Relaxed structures: HfZrPtS6

One point defect at a time was put into HfZrPtS6: S vacancy (site 1 of 6); S vacancy (site 3 of 6); S vacancy (site 6 of 6). The perfect cell has 36 atoms. Its lattice was held, and the atoms relaxed.

A neutral S vacancy (site 1 of 6) in HfZrPtS6 (P3m1), 36-atom cell, spin-polarized, relaxed in r2SCAN+D3(BJ):
{"group": "P3m1", "cell": {"a": 7.219, "c": 16.903}, "sites": [["Hf", "1c", "2/3", "1/3", 0.6761], ["Hf", "3d", 0.1708, 0.3417, 0.672], ["Pt", "1c", "2/3", "1/3", 0.9991], ["Pt", "3d", 0.1666, 0.3332, 0.0004], ["S", "1a", 0, 0, 0.0712], ["S", "1a", 0, 0, 0.4128], ["S", "1b", "1/3", "2/3", 0.2386], ["S", "1b", "1/3", "2/3", 0.5856], ["S", "1b", "1/3", "2/3", 0.9299], ["S", "3d", 0.0037, 0.5018, 0.7602], ["S", "3d", 0.3308, 0.1654, 0.9292], ["S", "3d", 0.331, 0.1655, 0.5906], ["S", "3d", 0.3332, 0.1666, 0.2385], ["S", "3d", 0.5, 0.0001, 0.413], ["S", "3d", 0.5007, 0.0014, 0.0705], ["Zr", "1c", "2/3", "1/3", 0.3257], ["Zr", "3d", 0.1666, 0.3332, 0.3257]]}

A neutral S vacancy (site 1 of 6) in HfZrPtS6 (P3m1), 36-atom cell, spin-polarized, relaxed in rVV10:
{"group": "P3m1", "cell": {"a": 7.312, "c": 16.849}, "sites": [["Hf", "1c", "2/3", "1/3", 0.6765], ["Hf", "3d", 0.1703, 0.3407, 0.672], ["Pt", "1c", "2/3", "1/3", 0.9985], ["Pt", "3d", 0.1666, 0.3332, 0], ["S", "1a", 0, 0, 0.0729], ["S", "1a", 0, 0, 0.4142], ["S", "1b", "1/3", "2/3", 0.2379], ["S", "1b", "1/3", "2/3", 0.585], ["S", "1b", "1/3", "2/3", 0.9274], ["S", "3d", 0.0037, 0.5019, 0.7616], ["S", "3d", 0.3303, 0.1652, 0.9265], ["S", "3d", 0.3316, 0.1658, 0.5897], ["S", "3d", 0.3333, 0.1667, 0.2379], ["S", "3d", 0.5, 0, 0.4144], ["S", "3d", 0.5007, 0.0014, 0.0722], ["Zr", "1c", "2/3", "1/3", 0.3262], ["Zr", "3d", 0.1666, 0.3332, 0.3261]]}

A neutral S vacancy (site 3 of 6) in HfZrPtS6 (P3m1), 36-atom cell, spin-polarized, relaxed in r2SCAN+D3(BJ):
{"group": "P3m1", "cell": {"a": 7.219, "c": 16.903}, "sites": [["Hf", "1c", "2/3", "1/3", 0.6727], ["Hf", "3d", 0.1667, 0.3335, 0.674], ["Pt", "1c", "2/3", "1/3", 0.0006], ["Pt", "3d", 0.1666, 0.3333, 0.0006], ["S", "1a", 0, 0, 0.0713], ["S", "1a", 0, 0, 0.7595], ["S", "1b", "1/3", "2/3", 0.2366], ["S", "1b", "1/3", "2/3", 0.5886], ["S", "1b", "1/3", "2/3", 0.93], ["S", "3d", 0.0032, 0.5016, 0.4135], ["S", "3d", 0.332, 0.166, 0.5879], ["S", "3d", 0.3328, 0.1664, 0.2398], ["S", "3d", 0.3334, 0.1667, 0.93], ["S", "3d", 0.5001, 0.0001, 0.0712], ["S", "3d", 0.5006, 0.0012, 0.759], ["Zr", "1c", "2/3", "1/3", 0.3276], ["Zr", "3d", 0.1701, 0.3402, 0.3236]]}

A neutral S vacancy (site 6 of 6) in HfZrPtS6 (P3m1), 36-atom cell, spin-polarized, relaxed in r2SCAN+D3(BJ):
{"group": "P3m1", "cell": {"a": 7.219, "c": 16.903}, "sites": [["Hf", "1b", "1/3", "2/3", 0.6737], ["Hf", "3d", 0.3332, 0.1666, 0.6738], ["Pt", "1b", "1/3", "2/3", 0.002], ["Pt", "3d", 0.3332, 0.1666, 0.0004], ["S", "1a", 0, 0, 0.5884], ["S", "1a", 0, 0, 0.9297], ["S", "1c", "2/3", "1/3", 0.0709], ["S", "1c", "2/3", "1/3", 0.4142], ["S", "1c", "2/3", "1/3", 0.7595], ["S", "3d", 0.0016, 0.5008, 0.9304], ["S", "3d", 0.1652, 0.3304, 0.0717], ["S", "3d", 0.1665, 0.333, 0.4111], ["S", "3d", 0.1667, 0.3334, 0.7593], ["S", "3d", 0.5, 0.0001, 0.5883], ["S", "3d", 0.5017, 0.0034, 0.2375], ["Zr", "1b", "1/3", "2/3", 0.3232], ["Zr", "3d", 0.34, 0.17, 0.3276]]}

A neutral S vacancy (site 6 of 6) in HfZrPtS6 (P3m1), 36-atom cell, spin-polarized, relaxed in rVV10:
{"group": "P3m1", "cell": {"a": 7.312, "c": 16.849}, "sites": [["Hf", "1b", "1/3", "2/3", 0.6735], ["Hf", "3d", 0.3332, 0.1666, 0.6737], ["Pt", "1b", "1/3", "2/3", 0.0021], ["Pt", "3d", 0.3332, 0.1666, 0.0003], ["S", "1a", 0, 0, 0.587], ["S", "1a", 0, 0, 0.9274], ["S", "1c", "2/3", "1/3", 0.0729], ["S", "1c", "2/3", "1/3", 0.4163], ["S", "1c", "2/3", "1/3", 0.7606], ["S", "3d", 0.0017, 0.5009, 0.9283], ["S", "3d", 0.165, 0.33, 0.0739], ["S", "3d", 0.1661, 0.3322, 0.4117], ["S", "3d", 0.1667, 0.3335, 0.7604], ["S", "3d", 0.5, 0.0001, 0.5869], ["S", "3d", 0.5018, 0.0036, 0.2365], ["Zr", "1b", "1/3", "2/3", 0.323], ["Zr", "3d", 0.3418, 0.1709, 0.328]]}
